Relaxed structures: Pb8S2Se3Te3

In Pb8S2Se3Te3, every Pb atom was replaced by Cd or Sn. Each began in the structure of Pb8S2Se3Te3, and the atoms and the lattice relaxed within its symmetry.

Sn8S2Se3Te3 (Pmm2), held on the lattice of Pb8S2Se3Te3, relaxed in PBE (VASP):
{"group": "Pmm2", "cell": {"a": 4.451, "b": 8.902, "c": 12.922}, "sites": [["S", "2g", 0, 0.2492, 0.4886], ["Se", "1d", 0.5, 0.5, 0.7332], ["Se", "2g", 0, 0.2506, 0.9798], ["Sn", "1c", 0.5, 0, 0.0008], ["Sn", "1c", 0.5, 0, 0.5034], ["Sn", "1d", 0.5, 0.5, 0.0028], ["Sn", "1d", 0.5, 0.5, 0.5151], ["Sn", "2g", 0, 0.2504, 0.2829], ["Sn", "2g", 0, 0.2602, 0.7633], ["Te", "1c", 0.5, 0, 0.239], ["Te", "1c", 0.5, 0, 0.7383], ["Te", "1d", 0.5, 0.5, 0.2383]]}
